Trigonal CoAg3 from first principles

CoAg3 was derived from CoCu3 (R-3m; itself made from Cu by substitution) by replacing Cu by Ag.

Method
We optimised the atoms and lattice with plane-wave PBE in Quantum ESPRESSO, keeping the symmetry. We then ran TPSS (VASP) on the result. For comparison we relaxed it with the machine-learned potential MACE-MPA-0 and AM05 (VASP).

Computing times, on virtual CPUs of a shared server
Method | k-points | One run
PBE (Quantum ESPRESSO) | 15×15×15 | 3 min on 16 CPUs
AM05 (VASP) | 15×15×15 | not given
TPSS (VASP) | 15×15×15 | not given
MACE-MPA-0 | n/a | under 1 s on 1 CPU
One run is the wall time to compute the 4-atom cell from scratch, at fixed geometry with those k-points, plus any analysis of its bands, orbitals and charges, which differs between methods.

A machine-learned potential finds that this structure, once disturbed, distorts and gains at least 8 meV per atom. The density of states is a broadened average over interpolated bands, and can be 20% or more from the value at the Fermi level itself. The Fermi velocity is from interpolated bands, which at times puts it 10 to 20% too low. The spins were started parallel, and another order may lie lower.

Properties
Formation energy (eV/atom): PBE gives 0.256, MACE-MPA-0 gives 0.262, AM05 gives 0.260
Spin moment per atom (μB): PBE gives 0.44, TPSS gives 0.46, AM05 gives 0.42
Volume per atom (Å³): PBE gives 16.21, MACE-MPA-0 gives 16.39, AM05 gives 15.16
Bulk modulus (GPa): MACE-MPA-0 gives 99
Density of states at E_F (states/eV per atom): PBE gives 0.75, TPSS gives 0.59, AM05 gives 0.81
Mean Fermi velocity (10⁵ m/s): PBE gives 4.2, TPSS gives 5.0, AM05 gives 4.0

It has no band gap in PBE, and the states at the Fermi level are mainly Co d.

Stability
At 0 K, MACE-MPA-0 finds it unstable, with imaginary vibration in a supercell of 64 atoms (down to 101i cm⁻¹). In PBE it is unstable against its elements.

Structure
The crystal is trigonal, R-3m (No. 166, hexagonal axes), with a = 2.827 Å, c = 28.089 Å. Its sites are Co 3a (0, 0, 0); Ag 6c (0, 0, 0.2548), 3b (0, 0, 1/2).